Orthorhombic Zr2CO from first principles

This crystal was built from Zr2CN (P2/m; itself made from ZrN by substitution) by replacing N by O.

r2SCAN: meta-GGA DFT (our DFT code), gave the structure
PBEsol: plane-wave DFT (our DFT code), relaxed for itself
SevenNet-0: machine-learned potential, relaxed for itself

Computing times, on virtual CPUs of a shared AMD EPYC server
Method | k-points | One run
r2SCAN (our DFT code) | 8×13×7 | 72 s on 1 CPU
PBEsol (our DFT code) | 8×13×7 | 69 s on 1 CPU
rSCAN (VASP) | 8×13×7 | not given
HSE06 (our DFT code) | 7×11×6 | 1.7 min on 6 CPUs
HISS+SOC (our DFT code) | 7×11×6 | 2.6 min on 16 CPUs
SevenNet-0 | n/a | under 1 s on 1 CPU
One run is the wall time to compute the 8-atom cell from scratch, at fixed geometry with those k-points, plus any analysis of its bands, orbitals and charges, which differs between methods.

The formation energy's elemental references include diamond-cubic C. The resistivity is only the part that phonons cause in a perfect, ordered crystal, by the Boltzmann equation with harmonic phonons and no thermal expansion. In tests, half of 74 compounds measured 1.1 to 2 times r2SCAN's value, or 1.2 to 2.1 times PBEsol's, in part from their defects. A quarter measured more, carbides often several times as much, and a few about a third less than was computed. Oxides are less sure: in IrO₂, both functionals give only about a quarter of a clean crystal's value. The mean over directions is the inverse of the mean conductivity, and is near a polycrystal's value.

Formation energy (eV/atom): r2SCAN gives −1.900, PBEsol gives −1.811, SevenNet-0 gives −1.661
Volume per atom (Å³): r2SCAN gives 12.56, PBEsol gives 12.24, SevenNet-0 gives 12.84
Resistivity from phonons at 300 K (mean over directions), in μΩ cm: r2SCAN gives 39.4, PBEsol gives 30.8
Bulk modulus (GPa): PBEsol gives 224, SevenNet-0 gives 163

It has no band gap in r2SCAN, and the states at the Fermi level are mainly Zr d. It has none in HSE06 or HISS+SOC either.

At 0 K, r2SCAN finds no imaginary vibration in a supercell of 128 atoms.

The crystal is orthorhombic (Pmma). Its primitive cell in fractional coordinates:
a, b, c = 5.539, 3.255, 5.573 Å; α, β, γ = 90°, 90°, 90°
C 0 0 0
C 0.5 0 0
O 0 0.5 0.5
O 0.5 0.5 0.5
Zr 0.75 0 0.3191
Zr 0.25 0.5 0.1611
Zr 0.75 0.5 0.8389
Zr 0.25 0 0.6809